Relaxed structures: NpPd2Ge2

Films of NpPd2Ge2 with (100) faces were cut to different thicknesses. Each has the bulk's composition, and bare surfaces. The in-plane lattice was held at the bulk's, and all atoms relaxed.

NpPd2Ge2 (I4/mmm), spin-polarized, relaxed in PBEsol:
{"group": "I4/mmm", "cell": {"a": 4.113, "c": 10.471}, "sites": [["Ge", "4e", 0, 0, 0.3849], ["Np", "2a", 0, 0, 0], ["Pd", "4d", 0, 0.5, 0.25]]}

NpPd2Ge2 (I4/mmm), spin-polarized, relaxed in LDA:
{"group": "I4/mmm", "cell": {"a": 4.079, "c": 10.349}, "sites": [["Ge", "4e", 0, 0, 0.3849], ["Np", "2a", 0, 0, 0], ["Pd", "4d", 0, 0.5, 0.25]]}

NpPd2Ge2 (I4/mmm), spin-polarized, relaxed in r2SCAN:
{"group": "I4/mmm", "cell": {"a": 4.242, "c": 10.373}, "sites": [["Ge", "4e", 0, 0, 0.3812], ["Np", "2a", 0, 0, 0], ["Pd", "4d", 0, 0.5, 0.25]]}

The (100) surface of NpPd2Ge2 (I4/mmm), 4.1 Å film, spin-polarized, relaxed in PBEsol:
10
Lattice="10.4698 0 0 0 4.1129 0 0 0 15.0563" pbc="T T F"
Ge 1.394 2.056 6.208
Ge 9.076 2.056 6.208
Pd 2.654 0 6.61
Pd 7.815 0 6.61
Np 5.235 2.056 7.142
Np 0 0 7.914
Pd 2.581 2.056 8.446
Pd 7.889 2.056 8.446
Ge 3.841 0 8.848
Ge 6.629 0 8.848

The (100) surface of NpPd2Ge2 (I4/mmm), 4.1 Å film, spin-polarized, relaxed in LDA:
10
Lattice="10.3488 0 0 0 4.0794 0 0 0 15.0563" pbc="T T F"
Ge 1.367 2.04 6.223
Ge 8.981 2.04 6.223
Pd 2.625 0 6.622
Pd 7.724 0 6.622
Np 5.174 2.04 7.134
Np 0 0 7.922
Pd 2.549 2.04 8.435
Pd 7.799 2.04 8.435
Ge 3.807 0 8.833
Ge 6.542 0 8.833

The (100) surface of NpPd2Ge2 (I4/mmm), 4.1 Å film, spin-polarized, relaxed in r2SCAN:
10
Lattice="10.373 0 0 0 4.2426 0 0 0 15.0563" pbc="T T F"
Ge 1.372 2.121 6.21
Ge 9.001 2.121 6.21
Pd 2.565 0 6.621
Pd 7.808 0 6.621
Np 5.186 2.121 7.037
Np 0 0 8.019
Pd 2.622 2.121 8.435
Pd 7.751 2.121 8.435
Ge 3.814 0 8.847
Ge 6.559 0 8.847

The (100) surface of NpPd2Ge2 (I4/mmm), 8.2 Å film, spin-polarized, relaxed in PBEsol:
20
Lattice="10.4698 0 0 0 4.1129 0 0 0 19.1688" pbc="T T F"
Ge 1.291 2.056 6.329
Ge 9.179 2.056 6.329
Pd 2.558 0 6.618
Pd 7.912 0 6.618
Np 5.235 2.056 6.763
Np 0 0 8.388
Pd 2.602 2.056 8.505
Pd 7.868 2.056 8.505
Ge 4.014 0 8.627
Ge 6.456 0 8.627
Ge 1.221 2.056 10.542
Ge 9.249 2.056 10.542
Pd 2.633 0 10.663
Pd 7.837 0 10.663
Np 5.235 2.056 10.781
Np 0 0 12.406
Pd 2.677 2.056 12.551
Pd 7.793 2.056 12.551
Ge 3.944 0 12.839
Ge 6.526 0 12.839

The (100) surface of NpPd2Ge2 (I4/mmm), 8.2 Å film, spin-polarized, relaxed in LDA:
20
Lattice="10.3488 0 0 0 4.0794 0 0 0 19.1688" pbc="T T F"
Ge 1.286 2.04 6.345
Ge 9.062 2.04 6.345
Pd 2.53 0 6.647
Pd 7.818 0 6.647
Np 5.174 2.04 6.789
Np 0 0 8.381
Pd 2.577 2.04 8.507
Pd 7.772 2.04 8.507
Ge 3.97 0 8.645
Ge 6.379 0 8.645
Ge 1.204 2.04 10.524
Ge 9.145 2.04 10.524
Pd 2.598 0 10.662
Pd 7.751 0 10.662
Np 5.174 2.04 10.788
Np 0 0 12.379
Pd 2.644 2.04 12.522
Pd 7.705 2.04 12.522
Ge 3.888 0 12.824
Ge 6.461 0 12.824
